Relaxed structures: HfNi6Ge3Si3

In HfNi6Ge3Si3, every Hf atom was replaced by Ti, Zr or Ta. Each began in the structure of HfNi6Ge3Si3, and the atoms and the lattice relaxed within its symmetry.

ZrNi6Ge3Si3 (P-6m2), relaxed in PBEsol (VASP):
{"group": "P-6m2", "cell": {"a": 4.971, "c": 7.658}, "sites": [["Ge", "1d", "1/3", "2/3", 0.5], ["Ge", "1e", "2/3", "1/3", 0], ["Ge", "1f", "2/3", "1/3", 0.5], ["Ni", "6n", 0.0024, 0.5012, 0.247], ["Si", "1c", "1/3", "2/3", 0], ["Si", "2g", 0, 0, 0.3422], ["Zr", "1a", 0, 0, 0]]}
